AsGaSe2Te (R3m)

This crystal was derived from SbGaSe2Te (R3m; itself made from Sb2Se2Te by substitution) by replacing Sb by As.

We optimised the atoms and lattice with plane-wave PBE+D3(BJ), keeping the symmetry. For comparison we relaxed it with r2SCAN+D3(BJ)-ATM.

Computing times, on virtual CPUs of a shared Intel Xeon (Granite Rapids) server
Method | k-points | One run
PBE+D3(BJ) | 12×12×12 | 3.9 min on 1 CPU
r2SCAN+D3(BJ)-ATM | 12×12×12 | 2.9 min on 1 CPU
One run is the wall time to compute the 5-atom cell from scratch, at fixed geometry with those k-points, plus any analysis of its bands, orbitals and charges, which differs between methods.

The density of states is a broadened average over interpolated bands, and can be 20% or more from the value at the Fermi level itself.

The crystal is trigonal (R3m). Its primitive cell in JSON:
{"lattice_angstrom": [[1.9104, 1.103, 9.2048], [-1.9104, 1.103, 9.2048], [0.0, -2.206, 9.2048]], "species": ["Ga", "Se", "Se", "As", "Te"], "fractional": [[0.6085, 0.6085, 0.6085], [0.0011, 0.0011, 0.0011], [0.2291, 0.2291, 0.2291], [0.3986, 0.3986, 0.3986], [0.7918, 0.7918, 0.7918]]}

Property | PBE+D3(BJ) | r2SCAN+D3(BJ)-ATM
Formation energy (eV/atom) | −0.261 | −0.282
Volume per atom (Å³) | 23.28 | 24.05
Density of states at E_F (states/eV per atom) | 0.07 | n/a

It has no band gap in PBE+D3(BJ).